Relaxed structures: TaNbO5

One point defect at a time was put into TaNbO5: Nb vacancy (site 2 of 2); Cu interstitial; H interstitial. The perfect cell has 28 atoms. Its lattice was held, and the atoms relaxed.

A neutral Cu interstitial in TaNbO5 (Pmm2), 28-atom cell, relaxed in PBE (VASP):
{"group": "Amm2", "cell": {"a": 7.453, "b": 7.719, "c": 12.443}, "sites": [["Cu", "2a", 0, 0, 0.649], ["Nb", "4d", 0, 0.2431, 0.9872], ["Nb", "4e", 0.5, 0.2478, 0.0215], ["O", "2a", 0, 0, 0.4863], ["O", "2a", 0, 0, 0.9624], ["O", "2b", 0.5, 0, 0.0438], ["O", "2b", 0.5, 0, 0.5298], ["O", "4c", 0.2166, 0, 0.7441], ["O", "4c", 0.2614, 0, 0.2549], ["O", "4d", 0, 0.2318, 0.3185], ["O", "4e", 0.5, 0.2337, 0.6958], ["O", "8f", 0.1917, 0.2368, 0.0936], ["O", "8f", 0.3233, 0.2386, 0.9047], ["Ta", "8f", 0.2518, 0.2468, 0.2554]]}

A neutral H interstitial in TaNbO5 (Pmm2), 28-atom cell, spin-polarized, relaxed in PBE (VASP):
{"group": "Amm2", "cell": {"a": 7.453, "b": 7.719, "c": 12.443}, "sites": [["H", "2a", 0, 0, 0.6722], ["Nb", "4d", 0, 0.2498, 0.9845], ["Nb", "4e", 0.5, 0.2498, 0.5129], ["O", "2a", 0, 0, 0.4664], ["O", "2a", 0, 0, 0.9665], ["O", "2b", 0.5, 0, 0.0288], ["O", "2b", 0.5, 0, 0.5327], ["O", "4c", 0.2637, 0, 0.2584], ["O", "4c", 0.276, 0, 0.7609], ["O", "4d", 0, 0.2489, 0.8093], ["O", "4e", 0.5, 0.2462, 0.1843], ["O", "8f", 0.1751, 0.2483, 0.0993], ["O", "8f", 0.3078, 0.2475, 0.4116], ["Ta", "8f", 0.2517, 0.2499, 0.7499]]}
